Relaxed structures: WReSe4

Sheets with different numbers of (001) layers were taken from layered WReSe4, stacked as in the bulk. Indices refer to the conventional cell of the ordered crystal (P-1). Each sheet stands free in vacuum, and its atoms and in-plane lattice relaxed.

WReSe4 (P-1), relaxed in PBE+D3(BJ) (VASP):
{"group": "P-1", "cell": {"a": 6.588, "b": 6.701, "c": 6.713, "alpha": 73.76, "beta": 75.75, "gamma": 60.76}, "sites": [["Re", "2i", 0.2094, 0.3013, 0.507], ["Se", "2i", 0.1197, 0.1239, 0.2696], ["Se", "2i", 0.1223, 0.6363, 0.2024], ["Se", "2i", 0.3789, 0.3502, 0.7819], ["Se", "2i", 0.3815, 0.8754, 0.7086], ["W", "2i", 0.2611, 0.6913, 0.4878]]}

A sheet of WReSe4 (P-1), 1 layer, relaxed in PBE+D3(BJ) (VASP):
12
Lattice="6.7001 -0.0016 0 -3.2333 5.7587 0 0 0 16.8068" pbc="T T F"
Se 1.791 4.883 6.492
Se 3.535 1.99 6.604
Se -1.505 4.852 6.916
Se 0.159 1.951 7.079
W 3.149 3.849 8.316
Re 4.936 0.778 8.359
Re 0.409 4.132 8.448
W 2.196 1.061 8.491
Se -1.514 2.96 9.728
Se 0.149 0.059 9.89
Se 1.81 2.92 10.203
Se 3.554 0.027 10.315

A sheet of WReSe4 (P-1), 2 layers, relaxed in PBE+D3(BJ) (VASP) (doubtful: the cells may differ in a second way, such as a distortion that only some of them made, so their differences needn't come from the stated change):
24
Lattice="6.7279 0.0206 0 -3.2278 5.7084 0 0 0 23.1942" pbc="T T F"
Se 3.502 1.9 6.523
Se 1.844 4.842 6.555
Se -1.514 4.739 6.882
Se 0.136 1.953 7.093
W 3.201 3.651 8.295
Re 4.89 0.872 8.369
W 2.155 0.988 8.458
Re 0.382 4.145 8.456
Se 0.128 0.023 9.802
Se -1.492 2.96 9.78
Se 1.776 2.869 10.173
Se 3.544 0.079 10.326
Se 3.722 3.979 12.868
Se 5.49 1.189 13.021
Se 2.031 1.077 13.414
Se 0.41 4.014 13.392
W -1.616 3.05 14.737
Re -3.071 5.602 14.739
Re 2.377 3.186 14.825
W 4.065 0.408 14.899
Se 0.402 2.085 16.101
Se -1.175 5.007 16.312
Se 2.195 4.925 16.639
Se 3.764 2.158 16.671
